Relaxed structures: Ta4NbC4

Films of Ta4NbC4 with (001) faces were cut to different thicknesses. Each has the bulk's composition, and bare surfaces. Indices refer to the conventional cell of the ordered crystal (I4/m). The in-plane lattice was held at the bulk's, and all atoms relaxed.

Ta4NbC4 (I4/m), relaxed in r2SCAN+SOC:
{"group": "I4/m", "cell": {"a": 6.991, "c": 4.473}, "sites": [["C", "8h", 0.0987, 0.6979, 0], ["Nb", "2a", 0, 0, 0], ["Ta", "8h", 0.1082, 0.6923, 0.5]]}

The (001) surface of Ta4NbC4 (I4/m), 4.4 Å film, relaxed in r2SCAN:
18
Lattice="6.9935 0 0 0 6.9935 0 0 0 15.2247" pbc="T T F"
C 4.23 1.373 6.362
C 1.373 2.763 6.362
C 5.621 4.23 6.362
C 2.763 5.621 6.362
Ta 2.198 0.771 6.62
Ta 6.222 2.198 6.62
Nb 3.497 3.497 6.578
Ta 0.771 4.796 6.62
Ta 4.796 6.222 6.62
Nb 0 0 8.647
Ta 4.268 1.299 8.604
Ta 1.299 2.725 8.604
Ta 5.695 4.268 8.604
Ta 2.725 5.695 8.604
C 2.124 0.733 8.863
C 6.26 2.124 8.863
C 0.733 4.869 8.863
C 4.869 6.26 8.863

The (001) surface of Ta4NbC4 (I4/m), 4.4 Å film, relaxed in PBEsol:
18
Lattice="6.9558 0 0 0 6.9558 0 0 0 15.2247" pbc="T T F"
C 4.204 1.368 6.376
C 1.368 2.752 6.376
C 5.587 4.204 6.376
C 2.752 5.587 6.376
Ta 2.179 0.762 6.625
Ta 6.194 2.179 6.625
Nb 3.478 3.478 6.589
Ta 0.762 4.777 6.625
Ta 4.777 6.194 6.625
Nb 0 0 8.635
Ta 4.24 1.299 8.6
Ta 1.299 2.716 8.6
Ta 5.657 4.24 8.6
Ta 2.716 5.657 8.6
C 2.109 0.726 8.849
C 6.23 2.109 8.849
C 0.726 4.846 8.849
C 4.846 6.23 8.849

The (001) surface of Ta4NbC4 (I4/m), 4.4 Å film, relaxed in r2SCAN+SOC:
18
Lattice="6.9906 0 0 0 6.9906 0 0 0 15.2247" pbc="T T F"
C 4.228 1.37 6.364
C 1.37 2.763 6.364
C 5.62 4.228 6.364
C 2.763 5.62 6.364
Ta 2.196 0.769 6.618
Ta 6.222 2.196 6.618
Nb 3.495 3.495 6.586
Ta 0.769 4.795 6.618
Ta 4.795 6.222 6.618
Nb 0 0 8.639
Ta 4.264 1.299 8.606
Ta 1.299 2.726 8.606
Ta 5.691 4.264 8.606
Ta 2.726 5.691 8.606
C 2.125 0.733 8.861
C 6.258 2.125 8.861
C 0.733 4.866 8.861
C 4.866 6.258 8.861

The (001) surface of Ta4NbC4 (I4/m), 6.7 Å film, relaxed in r2SCAN:
27
Lattice="6.9935 0 0 0 6.9935 0 0 0 17.4495" pbc="T T F"
C 4.24 1.362 6.386
C 1.362 2.754 6.386
C 5.631 4.24 6.386
C 2.754 5.631 6.386
Ta 2.201 0.776 6.647
Ta 6.217 2.201 6.647
Nb 3.497 3.497 6.56
Ta 0.776 4.792 6.647
Ta 4.792 6.217 6.647
Nb 0 0 8.725
C 2.131 0.669 8.725
Ta 4.208 1.433 8.725
C 6.325 2.131 8.725
Ta 1.433 2.786 8.725
Ta 5.56 4.208 8.725
C 0.669 4.862 8.725
Ta 2.786 5.56 8.725
C 4.862 6.325 8.725
Ta 2.201 0.776 10.802
Ta 6.217 2.201 10.802
Ta 0.776 4.792 10.802
Ta 4.792 6.217 10.802
Nb 3.497 3.497 10.889
C 4.24 1.362 11.063
C 1.362 2.754 11.063
C 5.631 4.24 11.063
C 2.754 5.631 11.063

The (001) surface of Ta4NbC4 (I4/m), 6.7 Å film, relaxed in PBEsol:
27
Lattice="6.9558 0 0 0 6.9558 0 0 0 17.4495" pbc="T T F"
C 4.211 1.36 6.402
C 1.36 2.745 6.402
C 5.596 4.211 6.402
C 2.745 5.596 6.402
Nb 3.478 3.478 6.575
Ta 2.181 0.765 6.651
Ta 6.191 2.181 6.651
Ta 0.765 4.775 6.651
Ta 4.775 6.191 6.651
Nb 0 0 8.725
C 2.117 0.67 8.725
Ta 4.188 1.416 8.725
C 6.286 2.117 8.725
Ta 1.416 2.768 8.725
Ta 5.54 4.188 8.725
C 0.67 4.839 8.725
Ta 2.768 5.54 8.725
C 4.839 6.286 8.725
Ta 2.181 0.765 10.798
Ta 6.191 2.181 10.798
Ta 0.765 4.775 10.798
Ta 4.775 6.191 10.798
Nb 3.478 3.478 10.875
C 4.211 1.36 11.048
C 1.36 2.745 11.048
C 5.596 4.211 11.048
C 2.745 5.596 11.048

The (001) surface of Ta4NbC4 (I4/m), 6.7 Å film, relaxed in r2SCAN+SOC:
27
Lattice="6.9906 0 0 0 6.9906 0 0 0 17.4495" pbc="T T F"
C 4.238 1.361 6.385
C 1.361 2.752 6.385
C 5.63 4.238 6.385
C 2.752 5.63 6.385
Ta 2.2 0.775 6.646
Ta 6.216 2.2 6.646
Nb 3.495 3.495 6.558
Ta 0.775 4.79 6.646
Ta 4.79 6.216 6.646
Nb 0 0 8.725
C 2.13 0.669 8.725
Ta 4.206 1.432 8.725
C 6.321 2.13 8.725
Ta 1.432 2.785 8.725
Ta 5.558 4.206 8.725
C 0.669 4.86 8.725
Ta 2.785 5.558 8.725
C 4.86 6.321 8.725
Ta 2.2 0.775 10.804
Ta 6.216 2.2 10.804
Ta 0.775 4.79 10.804
Ta 4.79 6.216 10.804
Nb 3.495 3.495 10.891
C 4.238 1.361 11.064
C 1.361 2.752 11.064
C 5.63 4.238 11.064
C 2.752 5.63 11.064

The (001) surface of Ta4NbC4 (I4/m), 8.9 Å film, relaxed in r2SCAN:
36
Lattice="6.9935 0 0 0 6.9935 0 0 0 19.6742" pbc="T T F"
C 4.232 1.368 6.387
C 1.368 2.762 6.387
C 5.626 4.232 6.387
C 2.762 5.626 6.387
Nb 3.497 3.497 6.52
Ta 2.206 0.783 6.617
Ta 6.211 2.206 6.617
Ta 0.783 4.788 6.617
Ta 4.788 6.211 6.617
Nb 0 0 8.743
C 2.122 0.681 8.709
C 6.312 2.122 8.709
C 0.681 4.872 8.709
C 4.872 6.312 8.709
Ta 4.224 1.388 8.763
Ta 1.388 2.769 8.763
Ta 5.606 4.224 8.763
Ta 2.769 5.606 8.763
Ta 2.109 0.727 10.911
Ta 6.266 2.109 10.911
Nb 3.497 3.497 10.932
Ta 0.727 4.885 10.911
Ta 4.885 6.266 10.911
C 4.178 1.375 10.965
C 1.375 2.816 10.965
C 5.619 4.178 10.965
C 2.816 5.619 10.965
Ta 4.279 1.291 13.057
Ta 1.291 2.714 13.057
Ta 5.702 4.279 13.057
Ta 2.714 5.702 13.057
Nb 0 0 13.155
C 2.129 0.735 13.287
C 6.258 2.129 13.287
C 0.735 4.865 13.287
C 4.865 6.258 13.287

The (001) surface of Ta4NbC4 (I4/m), 8.9 Å film, relaxed in PBEsol:
36
Lattice="6.9558 0 0 0 6.9558 0 0 0 19.6742" pbc="T T F"
C 4.206 1.365 6.408
C 1.365 2.75 6.408
C 5.591 4.206 6.408
C 2.75 5.591 6.408
Nb 3.478 3.478 6.544
Ta 2.186 0.771 6.633
Ta 6.185 2.186 6.633
Ta 0.771 4.77 6.633
Ta 4.77 6.185 6.633
Nb 0 0 8.738
C 2.107 0.68 8.72
C 6.276 2.107 8.72
C 0.68 4.848 8.72
C 4.848 6.276 8.72
Ta 4.203 1.376 8.763
Ta 1.376 2.753 8.763
Ta 5.58 4.203 8.763
Ta 2.753 5.58 8.763
Ta 2.102 0.725 10.911
Ta 6.231 2.102 10.911
Nb 3.478 3.478 10.936
Ta 0.725 4.854 10.911
Ta 4.854 6.231 10.911
C 4.158 1.371 10.954
C 1.371 2.798 10.954
C 5.585 4.158 10.954
C 2.798 5.585 10.954
Ta 4.249 1.292 13.041
Ta 1.292 2.707 13.041
Ta 5.664 4.249 13.041
Ta 2.707 5.664 13.041
Nb 0 0 13.13
C 2.113 0.728 13.266
C 6.228 2.113 13.266
C 0.728 4.843 13.266
C 4.843 6.228 13.266

The (001) surface of Ta4NbC4 (I4/m), 8.9 Å film, relaxed in r2SCAN+SOC:
36
Lattice="6.9906 0 0 0 6.9906 0 0 0 19.6742" pbc="T T F"
C 4.231 1.367 6.387
C 1.367 2.759 6.387
C 5.624 4.231 6.387
C 2.759 5.624 6.387
Nb 3.495 3.495 6.523
Ta 2.204 0.781 6.617
Ta 6.21 2.204 6.617
Ta 0.781 4.786 6.617
Ta 4.786 6.21 6.617
Nb 0 0 8.738
C 2.121 0.682 8.711
C 6.309 2.121 8.711
C 0.682 4.87 8.711
C 4.87 6.309 8.711
Ta 4.223 1.385 8.762
Ta 1.385 2.768 8.762
Ta 5.605 4.223 8.762
Ta 2.768 5.605 8.762
Ta 2.11 0.728 10.912
Ta 6.263 2.11 10.912
Nb 3.495 3.495 10.937
Ta 0.728 4.881 10.912
Ta 4.881 6.263 10.912
C 4.177 1.374 10.964
C 1.374 2.814 10.964
C 5.616 4.177 10.964
C 2.814 5.616 10.964
Ta 4.276 1.291 13.057
Ta 1.291 2.714 13.057
Ta 5.7 4.276 13.057
Ta 2.714 5.7 13.057
Nb 0 0 13.152
C 2.128 0.736 13.287
C 6.255 2.128 13.287
C 0.736 4.862 13.287
C 4.862 6.255 13.287
